Relaxed structures: Mn2AlZn

In Mn2AlZn, every Zn atom was replaced by Ga, In or Au. Each began in the structure of Mn2AlZn, and the atoms and the lattice relaxed within its symmetry.

Mn2AlZn (P4/mmm), spin-polarized, relaxed in LDA (GPAW):
{"group": "P4/mmm", "cell": {"a": 4.105, "c": 2.85}, "sites": [["Al", "1d", 0.5, 0.5, 0.5], ["Mn", "2f", 0, 0.5, 0], ["Zn", "1b", 0, 0, 0.5]]}

Mn2AlGa (P4/mmm), spin-polarized, unstable to distortion according to a learned potential, relaxed in PBEsol (VASP) (doubtful):
{"group": "P4/mmm", "cell": {"a": 4.191, "c": 2.811}, "sites": [["Al", "1d", 0.5, 0.5, 0.5], ["Ga", "1b", 0, 0, 0.5], ["Mn", "2f", 0, 0.5, 0]]}

Mn2AlIn (P4/mmm), spin-polarized, unstable to distortion according to a learned potential, relaxed in PBEsol (VASP) (doubtful):
{"group": "P4/mmm", "cell": {"a": 4.489, "c": 2.894}, "sites": [["Al", "1d", 0.5, 0.5, 0.5], ["In", "1b", 0, 0, 0.5], ["Mn", "2f", 0, 0.5, 0]]}

Mn2AlAu (P4/mmm), spin-polarized, relaxed in PBEsol (VASP) (doubtful):
{"group": "P4/mmm", "cell": {"a": 3.782, "c": 3.883}, "sites": [["Al", "1d", 0.5, 0.5, 0.5], ["Au", "1b", 0, 0, 0.5], ["Mn", "2f", 0, 0.5, 0]]}

Mn2AlAu (P4/mmm), spin-polarized, relaxed in LDA (GPAW) (doubtful):
{"group": "P4/mmm", "cell": {"a": 3.726, "c": 3.85}, "sites": [["Al", "1d", 0.5, 0.5, 0.5], ["Au", "1b", 0, 0, 0.5], ["Mn", "2f", 0, 0.5, 0]]}

Mn2AlAu (P4/mmm), held on the lattice of Mn2AlZn, spin-polarized, relaxed in PBEsol (VASP) (doubtful):
{"group": "P4/mmm", "cell": {"a": 4.153, "c": 2.906}, "sites": [["Al", "1d", 0.5, 0.5, 0.5], ["Au", "1b", 0, 0, 0.5], ["Mn", "2f", 0, 0.5, 0]]}
